Relaxed structures: CoB

Films of CoB with (001) faces were cut to different thicknesses. Each has the bulk's composition, and bare surfaces. The in-plane lattice was held at the bulk's, and all atoms relaxed.

The (001) surface of CoB (Pnma), 3.9 Å film, relaxed in PBE (GPAW):
8
Lattice="5.1753 0 0 0 3.0646 0 0 0 15.9566" pbc="T T F"
B 2.254 2.298 6.649
Co 0.973 0.766 6.734
B 2.946 0.766 7.084
Co 4.178 2.298 7.363
Co 1.59 2.298 8.594
B 0.358 0.766 8.872
Co 3.561 0.766 9.222
B 4.842 2.298 9.308

The (001) surface of CoB (Pnma), 5.9 Å film, relaxed in PBE (GPAW):
12
Lattice="5.1753 0 0 0 3.0646 0 0 0 17.9154" pbc="T T F"
Co 1.151 0.766 6.662
B 2.45 2.298 6.672
B 3.081 0.766 7.119
Co 4.35 2.298 7.428
B 0.27 0.766 8.487
Co 1.593 2.298 8.579
Co 3.582 0.766 9.337
B 4.905 2.298 9.429
Co 0.825 0.766 10.488
B 2.095 2.298 10.796
B 2.725 0.766 11.244
Co 4.024 2.298 11.253

The (001) surface of CoB (Pnma), 7.8 Å film, relaxed in PBE (GPAW):
16
Lattice="5.1753 0 0 0 3.0646 0 0 0 19.8742" pbc="T T F"
Co 1.061 0.766 6.639
B 2.378 2.298 6.631
B 2.978 0.766 7.147
Co 4.266 2.298 7.447
B 0.159 0.766 8.496
Co 1.52 2.298 8.522
Co 3.458 0.766 9.4
B 4.881 2.298 9.446
B 2.294 2.298 10.428
Co 0.87 0.766 10.474
B 2.747 0.766 11.378
Co 4.107 2.298 11.352
Co 1.678 2.298 12.427
B 0.39 0.766 12.728
Co 3.649 0.766 13.235
B 4.966 2.298 13.243
